Hf2W5N7 (C2/m)

Hf2W5N7 was built from Hf2Nb5N7 (C2/m; itself made from NbN by substitution) by replacing Nb by W.

The geometry is from PBE (our DFT code, 420 eV cutoff) under symmetry constraints. Values from the machine-learned potential PET-OMAD-S and r2SCAN (our DFT code) follow a separate relaxation.

Computing times, on virtual CPUs of a shared Intel Xeon (Granite Rapids) server
Method | k-points | One run
PBE (our DFT code) | 11×11×4 | 3.7 min on 2 CPUs
r2SCAN (our DFT code) | 11×11×4 | 2.4 min on 4 CPUs
PET-OMAD-S | n/a | under 1 s on 1 CPU
One run is the wall time to compute the 14-atom cell from scratch, at fixed geometry with those k-points, plus any analysis of its bands, orbitals and charges, which differs between methods.

A machine-learned potential finds that this structure, once disturbed, distorts and gains at least 98 meV per atom. The density of states is a broadened average over interpolated bands, and can be 20% or more from the value at the Fermi level itself.

Method | Formation energy (eV/atom) | Volume per atom (Å³) | Bulk modulus (GPa) | Density of states within 0.4 eV of E_F (states/eV per atom)
PBE | −0.371 | 10.76 | n/a | 0.30
PET-OMAD-S | −0.572 | 10.48 | 305 | n/a
r2SCAN | −0.507 | 10.62 | n/a | 0.24

It has no band gap in PBE, and the states at the Fermi level are mainly W d. In VASP, PBE gives a formation energy of −0.412 eV/atom.

At 0 K, PET-OMAD-S finds a vibration that is very soft or unstable.

data_Hf2W5N7
_symmetry_space_group_name_H-M 'C2/m'
_symmetry_Int_Tables_number 12
_cell_length_a 10.408
_cell_length_b 3.082
_cell_length_c 9.447
_cell_angle_alpha 90
_cell_angle_beta 95.91
_cell_angle_gamma 90
loop_
_atom_site_label
_atom_site_fract_x
_atom_site_fract_y
_atom_site_fract_z
N1 0.4503 0 0.2382
N2 0.1496 0 0.0912
N3 0.2602 0 0.6513
N4 0 0 0.5
W1 0 0.5 0
W2 0.092 0 0.3063
W3 0.3596 0 0.4582
Hf1 0.8133 0 0.1373